Tetragonal Ba2ZnH6 from first principles

Ba2ZnH6 was modelled from Pb2HgF6 (I4/mmm; itself made from Ba2ZnF6 by substitution) by replacing F by H, then replacing Hg by Zn, then replacing Pb by Ba.

Method
The geometry is from PBEsol (420 eV cutoff) under symmetry constraints. Single-point runs followed with the hybrid HSE06 and r2SCAN. Values from the machine-learned potential PET-MAD-S 1.6 follow a separate relaxation.

Computing times, on virtual CPUs of a shared Intel Xeon (Granite Rapids) server
Method | k-points | One run
PBEsol | 11×11×11 | 26 s on 1 CPU
r2SCAN | 11×11×11 | 2 min on 1 CPU
HSE06 | 6×6×6 | 3.2 min on 2 CPUs
PET-MAD-S 1.6 | n/a | under 1 s on 1 CPU
One run is the wall time to compute the 9-atom cell from scratch, at fixed geometry with those k-points, plus any analysis of its bands, orbitals and charges, which differs between methods.

The cell's proportions changed by 23% as it relaxed. A machine-learned potential finds that this structure, once disturbed, distorts and gains at least 24 meV per atom. In PBEsol, the valence edge lies off the points of symmetry and was only roughly located, which at times puts the hole mass 10% or more off.

Structure
The crystal is tetragonal, I4/mmm (No. 139), with a = 4.011 Å, c = 14.605 Å. Its sites are H 4e (0, 0, 0.3854), 4c (0, 1/2, 0), 4d (0, 1/2, 1/4); Zn 2b (0, 0, 1/2); Ba 4e (0, 0, 0.1416). Zn has 6 H at 1.67 to 2.01 Å.

Stability
At 0 K, PBEsol finds it unstable, with imaginary vibration at the zone centre (down to 221i cm⁻¹).

Properties
Band gap (eV): PBEsol gives 1.46, HSE06 gives 2.66, r2SCAN gives 2.10
Formation energy (eV/atom): PBEsol gives −0.432, PET-MAD-S 1.6 gives −0.461
Volume per atom (Å³): PBEsol gives 13.06, PET-MAD-S 1.6 gives 13.55
Bulk modulus (GPa): PET-MAD-S 1.6 gives 37
Harmonic-mean electron mass (m_e): PBEsol gives 0.433, r2SCAN gives 0.459
Harmonic-mean hole mass (m_e): PBEsol gives 0.30, r2SCAN gives 0.36
Highest TO phonon at Γ (cm⁻¹): PBEsol gives 1375, PET-MAD-S 1.6 gives 1399

In PBEsol the gap is indirect; the valence edge is mainly H s and Zn d; the conduction edge is mainly Zn s and Ba d.